Relaxed structures: CuZn

In CuZn, a fraction x of the Zn atoms was replaced by Pd. Every composition used one cell of 4 atoms with 2 of these sites, and the atoms and the lattice relaxed.

CuZn (Pm-3m), relaxed in r2SCAN (VASP):
{"group": "Pm-3m", "cell": {"a": 2.923}, "sites": [["Cu", "1a", 0, 0, 0], ["Zn", "1b", 0.5, 0.5, 0.5]]}

CuZn (Pm-3m), relaxed in rev-vdW-DF2 (VASP):
{"group": "Pm-3m", "cell": {"a": 2.946}, "sites": [["Cu", "1a", 0, 0, 0], ["Zn", "1b", 0.5, 0.5, 0.5]]}

Cu2ZnPd (Fm-3m), unstable to distortion according to a learned potential, relaxed in PBEsol (Quantum ESPRESSO):
{"group": "Fm-3m", "cell": {"a": 5.872}, "sites": [["Cu", "8c", 0.25, 0.25, 0.25], ["Pd", "4a", 0, 0, 0], ["Zn", "4b", 0, 0, 0.5]]}

Cu2ZnPd (Fm-3m), unstable to distortion according to a learned potential, relaxed in rev-vdW-DF2 (VASP):
{"group": "Fm-3m", "cell": {"a": 5.94}, "sites": [["Cu", "8c", 0.25, 0.25, 0.25], ["Pd", "4a", 0, 0, 0], ["Zn", "4b", 0, 0, 0.5]]}
